Relaxed structures: La2O2Bi2Se3S

In a sheet of La2O2Bi2Se3S, every Bi atom was replaced by In or Sb. Each began in the structure of La2O2Bi2Se3S, and the atoms and the in-plane lattice relaxed within its symmetry.

A sheet of La2O2In2Se3S, unstable to distortion according to a learned potential, relaxed in PBE (GPAW):
10
Lattice="3.935 0 0 0 3.935 0 0 0 24.3331" pbc="T T F"
Se 0 1.967 5.907
In 1.967 0 6.737
Se 1.967 0 9.322
La 0 1.967 11.068
O 0 0 12.335
O 1.967 1.967 12.335
La 1.967 0 13.681
S 0 1.967 15.121
In 0 1.967 17.565
Se 1.967 0 18.405

A sheet of La2O2Sb2Se3S, unstable to distortion according to a learned potential, relaxed in PBE (GPAW):
10
Lattice="4.0796 0 0 0 4.0796 0 0 0 24.2431" pbc="T T F"
Se 0 2.04 6.445
Sb 2.04 0 6.906
Se 2.04 0 9.452
La 0 2.04 11.049
O 0 0 12.286
O 2.04 2.04 12.286
La 2.04 0 13.547
S 0 2.04 14.951
Sb 0 2.04 17.36
Se 2.04 0 17.737

A sheet of La2O2In2Se3S, held on the lattice of La2O2Bi2Se3S, relaxed in PBE (GPAW):
10
Lattice="4.1184 0 0 0 4.1184 0 0 0 24.145" pbc="T T F"
Se 0 2.059 6.043
In 2.059 0 6.761
Se 2.059 0 9.34
La 0 2.059 10.957
O 0 0 12.156
O 2.059 2.059 12.156
La 2.059 0 13.429
S 0 2.059 14.774
In 0 2.059 17.212
Se 2.059 0 17.896
